Trigonal MgMn2P2 from first principles

MgMn2P2 was derived from CaMn2P2 (P-3m1) by replacing Ca by Mg.

How was it computed?
Structure relaxed by PBEsol in our DFT code. Relaxed separately: the hybrid HSE06 (our DFT code), the machine-learned potential PET-OMat-S and r2SCAN (our DFT code).

Computing times, on virtual CPUs of a shared AMD EPYC server
Method | k-points | One run
PBEsol (our DFT code) | 11×11×6 | 37 s on 1 CPU
r2SCAN (our DFT code) | 11×11×6 | 36 s on 1 CPU
MVS (VASP) | 11×11×6 | not given
HSEsol (our DFT code) | 9×9×5 | 52 s on 6 CPUs
HSE06 (our DFT code) | 9×9×5 | 53 s on 6 CPUs
PET-OMat-S | n/a | under 1 s on 1 CPU
PBEsol+DMFT (w2dynamics) | 14×14×8 | not given
One run is the wall time to compute the 5-atom cell from scratch, at fixed geometry with those k-points, plus any analysis of its bands, orbitals and charges, which differs between methods. DMFT's k-points and times are for primitive cells, which can have fewer atoms, and one run covers its bands and all the iterations of its loop.

The formation energy's elemental references include antiferromagnetic fcc Mn and orthorhombic P. HSE06 tends to make a metal's bands too wide and its moments too large, so a GGA is often nearer to measurement. The density of states is a broadened average over interpolated bands, and can be 20% or more from the value at the Fermi level itself. The spins were started parallel, and another order may lie lower.

Where are the atoms?
Trigonal, P-3m1 (No. 164), with a = 3.682 Å, c = 6.146 Å
P 2d (2/3, 1/3, 0.276)
Mg 1a (0, 0, 0)
Mn 2d (1/3, 2/3, 0.365)

What does the calculation predict?
Property | Method and value
Formation energy (eV/atom) | PBEsol gives −0.473, PET-OMat-S gives −0.465
Spin moment per atom (μB) | PBEsol gives 0.42, HSE06 gives 2.00, r2SCAN gives 1.11
Volume per atom (Å³) | PBEsol gives 14.43, PET-OMat-S gives 15.37
Bulk modulus (GPa) | PBEsol gives 113, PET-OMat-S gives 99
Density of states at E_F (states/eV per atom) | PBEsol gives 0.69, HSE06 gives 0.04, r2SCAN gives 0.55
Shear modulus (GPa) | PBEsol gives 41, PET-OMat-S gives 22
Debye temperature from elasticity (K) | PBEsol gives 414, PET-OMat-S gives 307
Highest phonon at Γ (cm⁻¹) | PBEsol gives 443, PET-OMat-S gives 369

It has no band gap in PBEsol, and the states at the Fermi level are mainly Mn d. It has none in HSEsol or HSE06 either. Dynamical mean-field theory (PBEsol+DMFT in w2dynamics; U = 6 eV and J = 0.76 eV on Mn d; a static U of 2 eV on P p) describes the paramagnet at 600 K. Such results depend on U and J, and some true Mott insulators stay metals. The paramagnet is a metal whose quasiparticles are damped, so its mass enhancement is rough. It has a mass enhancement of 2.4 and unscreened d moments of up to 1.2 μB.

What is known of its stability?
At 0 K, PBEsol finds no imaginary vibration at the zone centre.